Relaxed structures: KIrS2

A uniaxial stress strained KIrS2 along [0001]. Positive strain is tensile. Indices refer to the conventional cell of the ordered crystal (R3m). The atoms and the rest of the lattice relaxed, so that the only stress is the imposed one.

KIrS2 (R3m), relaxed in HSE06 (our DFT code):
{"group": "R3m", "cell": {"a": 3.679, "c": 20.553}, "sites": [["Ir", "3a", 0, 0, 0.17], ["K", "3a", 0, 0, 0.0004], ["S", "3a", 0, 0, 0.5575], ["S", "3a", 0, 0, 0.7816]]}

KIrS2 (R3m), relaxed in PBEsol+SOC (our DFT code):
{"group": "R3m", "cell": {"a": 3.686, "c": 20.15}, "sites": [["Ir", "3a", 0, 0, 0.1704], ["K", "3a", 0, 0, 0.9997], ["S", "3a", 0, 0, 0.5576], ["S", "3a", 0, 0, 0.7817]]}

KIrS2 (R3m), relaxed in MS0 (VASP):
{"group": "R3m", "cell": {"a": 3.69, "c": 20.499}, "sites": [["Ir", "3a", 0, 0, 0.1701], ["K", "3a", 0, 0, 0.0002], ["S", "3a", 0, 0, 0.5568], ["S", "3a", 0, 0, 0.7823]]}

KIrS2 (R3m), relaxed in SCAN (VASP):
{"group": "R3m", "cell": {"a": 3.674, "c": 20.403}, "sites": [["Ir", "3a", 0, 0, 0.8299], ["K", "3a", 0, 0, 0.9999], ["S", "3a", 0, 0, 0.2184], ["S", "3a", 0, 0, 0.4424]]}

KIrS2 (R3m), relaxed in SOGGA11-X (VASP):
{"group": "R3m", "cell": {"a": 3.686, "c": 20.689}, "sites": [["Ir", "3a", 0, 0, 0.8303], ["K", "3a", 0, 0, 0.9992], ["S", "3a", 0, 0, 0.2194], ["S", "3a", 0, 0, 0.4417]]}

KIrS2 (R3m), relaxed in LDA (SIESTA):
{"group": "R3m", "cell": {"a": 3.663, "c": 19.663}, "sites": [["Ir", "3a", 0, 0, 0.1707], ["K", "3a", 0, 0, 0.999], ["S", "3a", 0, 0, 0.5592], ["S", "3a", 0, 0, 0.7805]]}

KIrS2 (R3m), -1.5% uniaxial strain along [0001], relaxed in HSE06 (our DFT code):
{"group": "R3m", "cell": {"a": 3.689, "c": 20.245}, "sites": [["Ir", "3a", 0, 0, 0.1701], ["K", "3a", 0, 0, 0.0001], ["S", "3a", 0, 0, 0.5578], ["S", "3a", 0, 0, 0.7814]]}

KIrS2 (R3m), -1.5% uniaxial strain along [0001], relaxed in PBEsol (GPAW):
{"group": "R3m", "cell": {"a": 3.693, "c": 19.804}, "sites": [["Ir", "3a", 0, 0, 0.1705], ["K", "3a", 0, 0, 0.9994], ["S", "3a", 0, 0, 0.5579], ["S", "3a", 0, 0, 0.7815]]}

KIrS2 (R3m), -1.5% uniaxial strain along [0001], relaxed in r2SCAN (our DFT code):
{"group": "R3m", "cell": {"a": 3.702, "c": 20.191}, "sites": [["Ir", "3a", 0, 0, 0.1703], ["K", "3a", 0, 0, 0], ["S", "3a", 0, 0, 0.5584], ["S", "3a", 0, 0, 0.7808]]}

KIrS2 (R3m), -1.5% uniaxial strain along [0001], relaxed in PBEsol+SOC (our DFT code):
{"group": "R3m", "cell": {"a": 3.696, "c": 19.848}, "sites": [["Ir", "3a", 0, 0, 0.1705], ["K", "3a", 0, 0, 0.9994], ["S", "3a", 0, 0, 0.558], ["S", "3a", 0, 0, 0.7815]]}

KIrS2 (R3m), -1.5% uniaxial strain along [0001], relaxed in MS0 (VASP):
{"group": "R3m", "cell": {"a": 3.7, "c": 20.192}, "sites": [["Ir", "3a", 0, 0, 0.1702], ["K", "3a", 0, 0, 0.9999], ["S", "3a", 0, 0, 0.5572], ["S", "3a", 0, 0, 0.7821]]}

KIrS2 (R3m), -1.5% uniaxial strain along [0001], relaxed in SCAN (VASP):
{"group": "R3m", "cell": {"a": 3.683, "c": 20.102}, "sites": [["Ir", "3a", 0, 0, 0.1703], ["K", "3a", 0, 0, 0.9999], ["S", "3a", 0, 0, 0.5579], ["S", "3a", 0, 0, 0.7813]]}

KIrS2 (R3m), -1.5% uniaxial strain along [0001], relaxed in SOGGA11-X (VASP):
{"group": "R3m", "cell": {"a": 3.695, "c": 20.38}, "sites": [["Ir", "3a", 0, 0, 0.1698], ["K", "3a", 0, 0, 0.0006], ["S", "3a", 0, 0, 0.5586], ["S", "3a", 0, 0, 0.7804]]}

KIrS2 (R3m), -1.5% uniaxial strain along [0001], relaxed in LDA (SIESTA):
{"group": "R3m", "cell": {"a": 3.675, "c": 19.368}, "sites": [["Ir", "3a", 0, 0, 0.1709], ["K", "3a", 0, 0, 0.9987], ["S", "3a", 0, 0, 0.5595], ["S", "3a", 0, 0, 0.7803]]}

KIrS2 (R3m), +1.5% uniaxial strain along [0001], relaxed in HSE06 (our DFT code):
{"group": "R3m", "cell": {"a": 3.67, "c": 20.862}, "sites": [["Ir", "3a", 0, 0, 0.8302], ["K", "3a", 0, 0, 0.9994], ["S", "3a", 0, 0, 0.2181], ["S", "3a", 0, 0, 0.4429]]}

KIrS2 (R3m), +1.5% uniaxial strain along [0001], relaxed in PBEsol (GPAW):
{"group": "R3m", "cell": {"a": 3.673, "c": 20.407}, "sites": [["Ir", "3a", 0, 0, 0.1702], ["K", "3a", 0, 0, 0.9999], ["S", "3a", 0, 0, 0.5573], ["S", "3a", 0, 0, 0.782]]}

KIrS2 (R3m), +1.5% uniaxial strain along [0001], relaxed in r2SCAN (our DFT code):
{"group": "R3m", "cell": {"a": 3.683, "c": 20.806}, "sites": [["Ir", "3a", 0, 0, 0.83], ["K", "3a", 0, 0, 0.9995], ["S", "3a", 0, 0, 0.2187], ["S", "3a", 0, 0, 0.4423]]}

KIrS2 (R3m), +1.5% uniaxial strain along [0001], relaxed in PBEsol+SOC (our DFT code):
{"group": "R3m", "cell": {"a": 3.677, "c": 20.453}, "sites": [["Ir", "3a", 0, 0, 0.8298], ["K", "3a", 0, 0, 0], ["S", "3a", 0, 0, 0.2181], ["S", "3a", 0, 0, 0.4427]]}

KIrS2 (R3m), +1.5% uniaxial strain along [0001], relaxed in MS0 (VASP):
{"group": "R3m", "cell": {"a": 3.681, "c": 20.807}, "sites": [["Ir", "3a", 0, 0, 0.83], ["K", "3a", 0, 0, 0.9996], ["S", "3a", 0, 0, 0.2175], ["S", "3a", 0, 0, 0.4435]]}

KIrS2 (R3m), +1.5% uniaxial strain along [0001], relaxed in SCAN (VASP):
{"group": "R3m", "cell": {"a": 3.664, "c": 20.714}, "sites": [["Ir", "3a", 0, 0, 0.83], ["K", "3a", 0, 0, 0.9996], ["S", "3a", 0, 0, 0.2182], ["S", "3a", 0, 0, 0.4428]]}

KIrS2 (R3m), +1.5% uniaxial strain along [0001], relaxed in SOGGA11-X (VASP):
{"group": "R3m", "cell": {"a": 3.677, "c": 21.001}, "sites": [["Ir", "3a", 0, 0, 0.1696], ["K", "3a", 0, 0, 0.001], ["S", "3a", 0, 0, 0.5579], ["S", "3a", 0, 0, 0.7809]]}

KIrS2 (R3m), +1.5% uniaxial strain along [0001], relaxed in LDA (SIESTA):
{"group": "R3m", "cell": {"a": 3.652, "c": 19.958}, "sites": [["Ir", "3a", 0, 0, 0.1706], ["K", "3a", 0, 0, 0.9993], ["S", "3a", 0, 0, 0.5589], ["S", "3a", 0, 0, 0.7807]]}

KIrS2 (R3m), +3% uniaxial strain along [0001], relaxed in HSE06 (our DFT code):
{"group": "R3m", "cell": {"a": 3.662, "c": 21.17}, "sites": [["Ir", "3a", 0, 0, 0.1697], ["K", "3a", 0, 0, 0.0008], ["S", "3a", 0, 0, 0.5567], ["S", "3a", 0, 0, 0.7822]]}

KIrS2 (R3m), +3% uniaxial strain along [0001], relaxed in PBEsol (GPAW):
{"group": "R3m", "cell": {"a": 3.664, "c": 20.709}, "sites": [["Ir", "3a", 0, 0, 0.1701], ["K", "3a", 0, 0, 0.0002], ["S", "3a", 0, 0, 0.5569], ["S", "3a", 0, 0, 0.7822]]}

KIrS2 (R3m), +3% uniaxial strain along [0001], relaxed in r2SCAN (our DFT code):
{"group": "R3m", "cell": {"a": 3.674, "c": 21.113}, "sites": [["Ir", "3a", 0, 0, 0.1699], ["K", "3a", 0, 0, 0.0007], ["S", "3a", 0, 0, 0.5573], ["S", "3a", 0, 0, 0.7816]]}

KIrS2 (R3m), +3% uniaxial strain along [0001], relaxed in PBEsol+SOC (our DFT code):
{"group": "R3m", "cell": {"a": 3.668, "c": 20.755}, "sites": [["Ir", "3a", 0, 0, 0.8299], ["K", "3a", 0, 0, 0.9998], ["S", "3a", 0, 0, 0.2178], ["S", "3a", 0, 0, 0.4431]]}

KIrS2 (R3m), +3% uniaxial strain along [0001], relaxed in MS0 (VASP):
{"group": "R3m", "cell": {"a": 3.673, "c": 21.115}, "sites": [["Ir", "3a", 0, 0, 0.1698], ["K", "3a", 0, 0, 0.0007], ["S", "3a", 0, 0, 0.5561], ["S", "3a", 0, 0, 0.7828]]}

KIrS2 (R3m), +3% uniaxial strain along [0001], relaxed in SCAN (VASP):
{"group": "R3m", "cell": {"a": 3.656, "c": 21.02}, "sites": [["Ir", "3a", 0, 0, 0.8301], ["K", "3a", 0, 0, 0.9993], ["S", "3a", 0, 0, 0.218], ["S", "3a", 0, 0, 0.4432]]}

KIrS2 (R3m), +3% uniaxial strain along [0001], relaxed in SOGGA11-X (VASP):
{"group": "R3m", "cell": {"a": 3.669, "c": 21.311}, "sites": [["Ir", "3a", 0, 0, 0.1695], ["K", "3a", 0, 0, 0.0012], ["S", "3a", 0, 0, 0.5575], ["S", "3a", 0, 0, 0.7812]]}

KIrS2 (R3m), +3% uniaxial strain along [0001], relaxed in LDA (SIESTA):
{"group": "R3m", "cell": {"a": 3.64, "c": 20.253}, "sites": [["Ir", "3a", 0, 0, 0.1704], ["K", "3a", 0, 0, 0.9996], ["S", "3a", 0, 0, 0.5585], ["S", "3a", 0, 0, 0.7809]]}

KIrS2 (R3m), +3% uniaxial strain along [0001], other dimensions held, relaxed in HSE06 (our DFT code):
{"group": "R3m", "cell": {"a": 3.679, "c": 21.17}, "sites": [["Ir", "3a", 0, 0, 0.1697], ["K", "3a", 0, 0, 0.0008], ["S", "3a", 0, 0, 0.5564], ["S", "3a", 0, 0, 0.7825]]}

KIrS2 (R3m), +3% uniaxial strain along [0001], other dimensions held, relaxed in PBEsol (GPAW):
{"group": "R3m", "cell": {"a": 3.683, "c": 20.709}, "sites": [["Ir", "3a", 0, 0, 0.1701], ["K", "3a", 0, 0, 0.0001], ["S", "3a", 0, 0, 0.5566], ["S", "3a", 0, 0, 0.7826]]}

KIrS2 (R3m), +3% uniaxial strain along [0001], other dimensions held, relaxed in r2SCAN (our DFT code):
{"group": "R3m", "cell": {"a": 3.692, "c": 21.113}, "sites": [["Ir", "3a", 0, 0, 0.1699], ["K", "3a", 0, 0, 0.0006], ["S", "3a", 0, 0, 0.557], ["S", "3a", 0, 0, 0.7819]]}

KIrS2 (R3m), +3% uniaxial strain along [0001], other dimensions held, relaxed in PBEsol+SOC (our DFT code):
{"group": "R3m", "cell": {"a": 3.686, "c": 20.755}, "sites": [["Ir", "3a", 0, 0, 0.1701], ["K", "3a", 0, 0, 0.0001], ["S", "3a", 0, 0, 0.5566], ["S", "3a", 0, 0, 0.7826]]}

KIrS2 (R3m), +3% uniaxial strain along [0001], other dimensions held, relaxed in MS0 (VASP):
{"group": "R3m", "cell": {"a": 3.69, "c": 21.115}, "sites": [["Ir", "3a", 0, 0, 0.1699], ["K", "3a", 0, 0, 0.0006], ["S", "3a", 0, 0, 0.5558], ["S", "3a", 0, 0, 0.7831]]}

KIrS2 (R3m), +3% uniaxial strain along [0001], other dimensions held, relaxed in SCAN (VASP):
{"group": "R3m", "cell": {"a": 3.673, "c": 21.02}, "sites": [["Ir", "3a", 0, 0, 0.1699], ["K", "3a", 0, 0, 0.0007], ["S", "3a", 0, 0, 0.5565], ["S", "3a", 0, 0, 0.7823]]}

KIrS2 (R3m), +3% uniaxial strain along [0001], other dimensions held, relaxed in SOGGA11-X (VASP):
{"group": "R3m", "cell": {"a": 3.686, "c": 21.311}, "sites": [["Ir", "3a", 0, 0, 0.1695], ["K", "3a", 0, 0, 0.0012], ["S", "3a", 0, 0, 0.5572], ["S", "3a", 0, 0, 0.7815]]}

KIrS2 (R3m), +3% uniaxial strain along [0001], other dimensions held, relaxed in LDA (SIESTA):
{"group": "R3m", "cell": {"a": 3.663, "c": 20.253}, "sites": [["Ir", "3a", 0, 0, 0.8296], ["K", "3a", 0, 0, 0.0005], ["S", "3a", 0, 0, 0.2186], ["S", "3a", 0, 0, 0.4419]]}
